Relaxed structures: NiGe2

Biaxial strain was applied to NiGe2 in the (010) plane. Positive strain is tensile. The atoms and the rest of the lattice relaxed, so that the only stress is the imposed one.

NiGe2 (Cmce), -2% biaxial strain in the (010) plane, relaxed in r2SCAN (VASP):
{"group": "Cmce", "cell": {"a": 10.618, "b": 5.821, "c": 5.609}, "sites": [["Ge", "8e", 0.25, 0.2459, 0.75], ["Ge", "8f", 0, 0.1561, 0.6551], ["Ni", "8d", 0.1164, 0, 0]]}

NiGe2 (Cmce), -2% biaxial strain in the (010) plane, relaxed in PBEsol (VASP):
{"group": "Cmce", "cell": {"a": 10.588, "b": 5.806, "c": 5.592}, "sites": [["Ge", "8e", 0.25, 0.2495, 0.25], ["Ge", "8f", 0, 0.1567, 0.6545], ["Ni", "8d", 0.1162, 0, 0]]}

NiGe2 (Cmce), -1% biaxial strain in the (010) plane, relaxed in r2SCAN (VASP):
{"group": "Cmce", "cell": {"a": 10.726, "b": 5.778, "c": 5.666}, "sites": [["Ge", "8e", 0.25, 0.2452, 0.75], ["Ge", "8f", 0, 0.1556, 0.656], ["Ni", "8d", 0.1158, 0, 0]]}

NiGe2 (Cmce), -1% biaxial strain in the (010) plane, relaxed in PBEsol (VASP):
{"group": "Cmce", "cell": {"a": 10.696, "b": 5.761, "c": 5.649}, "sites": [["Ge", "8e", 0.25, 0.2499, 0.75], ["Ge", "8f", 0, 0.156, 0.6557], ["Ni", "8d", 0.1156, 0, 0]]}

NiGe2 (Cmce), +1% biaxial strain in the (010) plane, relaxed in r2SCAN (VASP):
{"group": "Cmce", "cell": {"a": 10.943, "b": 5.697, "c": 5.781}, "sites": [["Ge", "8e", 0.25, 0.2437, 0.25], ["Ge", "8f", 0, 0.1547, 0.3424], ["Ni", "8d", 0.1149, 0, 0]]}

NiGe2 (Cmce), +1% biaxial strain in the (010) plane, relaxed in PBEsol (VASP):
{"group": "Cmce", "cell": {"a": 10.912, "b": 5.681, "c": 5.763}, "sites": [["Ge", "8e", 0.25, 0.2488, 0.25], ["Ge", "8f", 0, 0.155, 0.3423], ["Ni", "8d", 0.1147, 0, 0]]}

NiGe2 (Cmce), +2% biaxial strain in the (010) plane, relaxed in r2SCAN (VASP):
{"group": "Cmce", "cell": {"a": 11.051, "b": 5.661, "c": 5.838}, "sites": [["Ge", "8e", 0.25, 0.2428, 0.25], ["Ge", "8f", 0, 0.1544, 0.3417], ["Ni", "8d", 0.1145, 0, 0]]}

NiGe2 (Cmce), +2% biaxial strain in the (010) plane, relaxed in PBEsol (VASP):
{"group": "Cmce", "cell": {"a": 11.02, "b": 5.642, "c": 5.821}, "sites": [["Ge", "8e", 0.25, 0.2482, 0.25], ["Ge", "8f", 0, 0.1545, 0.3414], ["Ni", "8d", 0.1144, 0, 0]]}

NiGe2 (Cmce), +2% biaxial strain in the (010) plane, other dimensions held, relaxed in r2SCAN (VASP):
{"group": "Cmce", "cell": {"a": 11.051, "b": 5.735, "c": 5.838}, "sites": [["Ge", "8e", 0.25, 0.2429, 0.25], ["Ge", "8f", 0, 0.1548, 0.342], ["Ni", "8d", 0.1145, 0, 0]]}

NiGe2 (Cmce), +2% biaxial strain in the (010) plane, other dimensions held, relaxed in PBEsol (VASP):
{"group": "Cmce", "cell": {"a": 11.02, "b": 5.719, "c": 5.821}, "sites": [["Ge", "8e", 0.25, 0.2482, 0.25], ["Ge", "8f", 0, 0.1552, 0.342], ["Ni", "8d", 0.1144, 0, 0]]}
